Relaxed structures: Ga2Al2P3Sb

Hydrostatic pressure was applied to Ga2Al2P3Sb. The atoms and the lattice relaxed at each pressure.

Ga2Al2P3Sb (C2), relaxed in HSE06 (our DFT code):
{"group": "C2", "cell": {"a": 12.578, "b": 5.64, "c": 5.64, "beta": 116.58}, "sites": [["Al", "4c", 0.1325, 0.107, 0.401], ["Ga", "4c", 0.1306, 0.6426, 0.8636], ["P", "2b", 0, 0.8768, 0.5], ["P", "4c", 0.25, 0.875, 0.2491], ["Sb", "2a", 0, 0.374, 0]]}

Ga2Al2P3Sb (C2), relaxed in BEEF-vdW (VASP):
{"group": "C2", "cell": {"a": 12.695, "b": 5.694, "c": 5.693, "beta": 116.53}, "sites": [["Al", "4c", 0.133, 0.1064, 0.4027], ["Ga", "4c", 0.1304, 0.643, 0.8636], ["P", "2b", 0, 0.8788, 0.5], ["P", "4c", 0.25, 0.3753, 0.7491], ["Sb", "2a", 0, 0.3719, 0]]}

Ga2Al2P3Sb (C2), at 1.5 GPa, relaxed in HSE06 (our DFT code):
{"group": "C2", "cell": {"a": 12.501, "b": 5.606, "c": 5.605, "beta": 116.58}, "sites": [["Al", "4c", 0.1326, 0.1069, 0.4012], ["Ga", "4c", 0.1307, 0.6427, 0.8634], ["P", "2b", 0, 0.8768, 0.5], ["P", "4c", 0.25, 0.875, 0.2489], ["Sb", "2a", 0, 0.374, 0]]}

Ga2Al2P3Sb (C2), at 1.5 GPa, relaxed in PBEsol (our DFT code):
{"group": "C2", "cell": {"a": 12.46, "b": 5.588, "c": 5.588, "beta": 116.62}, "sites": [["Al", "4c", 0.133, 0.1063, 0.402], ["Ga", "4c", 0.1307, 0.6432, 0.8629], ["P", "2b", 0, 0.876, 0.5], ["P", "4c", 0.25, 0.375, 0.7527], ["Sb", "2a", 0, 0.3749, 0]]}

Ga2Al2P3Sb (C2), at 1.5 GPa, relaxed in r2SCAN (our DFT code):
{"group": "C2", "cell": {"a": 12.497, "b": 5.602, "c": 5.602, "beta": 116.59}, "sites": [["Al", "4c", 0.1327, 0.1067, 0.4015], ["Ga", "4c", 0.1306, 0.6428, 0.8633], ["P", "2b", 0, 0.8762, 0.5], ["P", "4c", 0.25, 0.8751, 0.2482], ["Sb", "2a", 0, 0.3747, 0]]}

Ga2Al2P3Sb (C2), at 3 GPa, relaxed in HSE06 (our DFT code):
{"group": "C2", "cell": {"a": 12.43, "b": 5.574, "c": 5.574, "beta": 116.59}, "sites": [["Al", "4c", 0.1328, 0.1067, 0.4014], ["Ga", "4c", 0.1307, 0.6429, 0.8633], ["P", "2b", 0, 0.8768, 0.5], ["P", "4c", 0.25, 0.3749, 0.7513], ["Sb", "2a", 0, 0.374, 0]]}

Ga2Al2P3Sb (C2), at 3 GPa, relaxed in PBEsol (our DFT code):
{"group": "C2", "cell": {"a": 12.386, "b": 5.555, "c": 5.556, "beta": 116.63}, "sites": [["Al", "4c", 0.1332, 0.1061, 0.4023], ["Ga", "4c", 0.1308, 0.6434, 0.8627], ["P", "2b", 0, 0.8761, 0.5], ["P", "4c", 0.25, 0.375, 0.7529], ["Sb", "2a", 0, 0.3749, 0]]}

Ga2Al2P3Sb (C2), at 3 GPa, relaxed in r2SCAN (our DFT code):
{"group": "C2", "cell": {"a": 12.426, "b": 5.57, "c": 5.57, "beta": 116.6}, "sites": [["Al", "4c", 0.1328, 0.1065, 0.4017], ["Ga", "4c", 0.1307, 0.643, 0.8632], ["P", "2b", 0, 0.8762, 0.5], ["P", "4c", 0.25, 0.875, 0.248], ["Sb", "2a", 0, 0.3746, 0]]}

Ga2Al2P3Sb (C2), at 6 GPa, relaxed in HSE06 (our DFT code):
{"group": "C2", "cell": {"a": 12.301, "b": 5.517, "c": 5.517, "beta": 116.59}, "sites": [["Al", "4c", 0.133, 0.1064, 0.4019], ["Ga", "4c", 0.1308, 0.6432, 0.863], ["P", "2b", 0, 0.877, 0.5], ["P", "4c", 0.25, 0.3749, 0.7516], ["Sb", "2a", 0, 0.374, 0]]}

Ga2Al2P3Sb (C2), at 6 GPa, relaxed in PBEsol (our DFT code):
{"group": "C2", "cell": {"a": 12.255, "b": 5.496, "c": 5.498, "beta": 116.64}, "sites": [["Al", "4c", 0.1335, 0.1059, 0.4027], ["Ga", "4c", 0.1308, 0.6437, 0.8623], ["P", "2b", 0, 0.8763, 0.5], ["P", "4c", 0.25, 0.3749, 0.7534], ["Sb", "2a", 0, 0.3748, 0]]}

Ga2Al2P3Sb (C2), at 6 GPa, relaxed in r2SCAN (our DFT code):
{"group": "C2", "cell": {"a": 12.298, "b": 5.513, "c": 5.513, "beta": 116.6}, "sites": [["Al", "4c", 0.1331, 0.1063, 0.4021], ["Ga", "4c", 0.1308, 0.6433, 0.8629], ["P", "2b", 0, 0.8763, 0.5], ["P", "4c", 0.25, 0.875, 0.2476], ["Sb", "2a", 0, 0.3746, 0]]}

Ga2Al2P3Sb (C2), at 6 GPa, relaxed in BEEF-vdW (VASP):
{"group": "C2", "cell": {"a": 12.388, "b": 5.554, "c": 5.555, "beta": 116.55}, "sites": [["Al", "4c", 0.1336, 0.1057, 0.4038], ["Ga", "4c", 0.1307, 0.6438, 0.863], ["P", "2b", 0, 0.8786, 0.5], ["P", "4c", 0.25, 0.8753, 0.2498], ["Sb", "2a", 0, 0.3719, 0]]}

Ga2Al2P3Sb (C2), at 6 GPa, relaxed in LDA (CP2K):
{"group": "C2", "cell": {"a": 12.178, "b": 5.459, "c": 5.459, "beta": 116.61}, "sites": [["Al", "4c", 0.133, 0.1064, 0.4014], ["Ga", "4c", 0.1308, 0.6433, 0.8623], ["P", "2b", 0, 0.8772, 0.5], ["P", "4c", 0.25, 0.3745, 0.7523], ["Sb", "2a", 0, 0.3744, 0]]}
